Relaxed structures: SrAuP

In SrAuP, one Au atom in 8 was replaced by Ni, Cd or Pb. All runs used one cell of 24 atoms, in which the atoms and the lattice relaxed.

Ni substituting for Au in SrAuP (P63/mmc), 1 in 8, relaxed in r2SCAN (VASP):
{"group": "P-6m2", "cell": {"a": 8.547, "c": 8.614}, "sites": [["Au", "1b", 0, 0, 0.5], ["Au", "3j", 0.1701, 0.3401, 0], ["Au", "3k", 0.0007, 0.5004, 0.5], ["Ni", "1e", "2/3", "1/3", 0], ["P", "1a", 0, 0, 0], ["P", "1f", "2/3", "1/3", 0.5], ["P", "3j", 0.5119, 0.0238, 0], ["P", "3k", 0.1665, 0.3331, 0.5], ["Sr", "2h", "1/3", "2/3", 0.245], ["Sr", "6n", 0.3376, 0.1688, 0.2451]]}

Ni substituting for Au in SrAuP (P63/mmc), 1 in 8, relaxed in PBEsol (VASP):
{"group": "P-6m2", "cell": {"a": 8.472, "c": 8.521}, "sites": [["Au", "1a", 0, 0, 0], ["Au", "3j", 0.0007, 0.5003, 0], ["Au", "3k", 0.1699, 0.3397, 0.5], ["Ni", "1f", "2/3", "1/3", 0.5], ["P", "1b", 0, 0, 0.5], ["P", "1e", "2/3", "1/3", 0], ["P", "3j", 0.1665, 0.333, 0], ["P", "3k", 0.5114, 0.0228, 0.5], ["Sr", "2h", "1/3", "2/3", 0.2547], ["Sr", "6n", 0.3378, 0.1689, 0.2547]]}

Cd substituting for Au in SrAuP (P63/mmc), 1 in 8, relaxed in r2SCAN (VASP):
{"group": "P-6m2", "cell": {"a": 8.714, "c": 8.566}, "sites": [["Au", "1b", 0, 0, 0.5], ["Au", "3j", 0.3296, 0.1648, 0], ["Au", "3k", 0.0007, 0.5004, 0.5], ["Cd", "1c", "1/3", "2/3", 0], ["P", "1a", 0, 0, 0], ["P", "1d", "1/3", "2/3", 0.5], ["P", "3j", 0.5028, 0.0057, 0], ["P", "3k", 0.3347, 0.1674, 0.5], ["Sr", "2i", "2/3", "1/3", 0.2525], ["Sr", "6n", 0.1632, 0.3264, 0.2565]]}

Cd substituting for Au in SrAuP (P63/mmc), 1 in 8, relaxed in PBEsol (VASP):
{"group": "P-6m2", "cell": {"a": 8.622, "c": 8.491}, "sites": [["Au", "1e", "2/3", "1/3", 0], ["Au", "3j", 0.1663, 0.3327, 0], ["Au", "3k", 0.5018, 0.0035, 0.5], ["Cd", "1b", 0, 0, 0.5], ["P", "1a", 0, 0, 0], ["P", "1f", "2/3", "1/3", 0.5], ["P", "3j", 0.0013, 0.5006, 0], ["P", "3k", 0.1701, 0.3401, 0.5], ["Sr", "2h", "1/3", "2/3", 0.2476], ["Sr", "6n", 0.3396, 0.1698, 0.2442]]}

Pb substituting for Au in SrAuP (P63/mmc), 1 in 8, relaxed in r2SCAN (VASP):
{"group": "P3m1", "cell": {"a": 8.727, "c": 8.706}, "sites": [["Au", "1b", "1/3", "2/3", 0.2423], ["Au", "3d", 0.17, 0.34, 0.75], ["Au", "3d", 0.336, 0.168, 0.2531], ["P", "1b", "1/3", "2/3", 0.7331], ["P", "1c", "2/3", "1/3", 0.2317], ["P", "3d", 0.166, 0.3321, 0.2537], ["P", "3d", 0.3113, 0.1557, 0.7774], ["Pb", "1c", "2/3", "1/3", 0.7078], ["Sr", "1a", 0, 0, 0.0158], ["Sr", "1a", 0, 0, 0.5012], ["Sr", "3d", 0.0131, 0.5065, 0.4868], ["Sr", "3d", 0.5018, 0.0036, 0.0038]]}

Pb substituting for Au in SrAuP (P63/mmc), 1 in 8, relaxed in PBEsol (VASP):
{"group": "P3m1", "cell": {"a": 8.628, "c": 8.642}, "sites": [["Au", "1c", "2/3", "1/3", 0.7579], ["Au", "3d", 0.1653, 0.3305, 0.7471], ["Au", "3d", 0.5028, 0.0056, 0.2502], ["P", "1a", 0, 0, 0.7691], ["P", "1c", "2/3", "1/3", 0.2677], ["P", "3d", 0.0015, 0.5007, 0.7466], ["P", "3d", 0.1772, 0.3544, 0.2203], ["Pb", "1a", 0, 0, 0.2947], ["Sr", "1b", "1/3", "2/3", 0.4989], ["Sr", "1b", "1/3", "2/3", 0.9838], ["Sr", "3d", 0.3306, 0.1653, 0.9968], ["Sr", "3d", 0.3477, 0.1738, 0.5129]]}
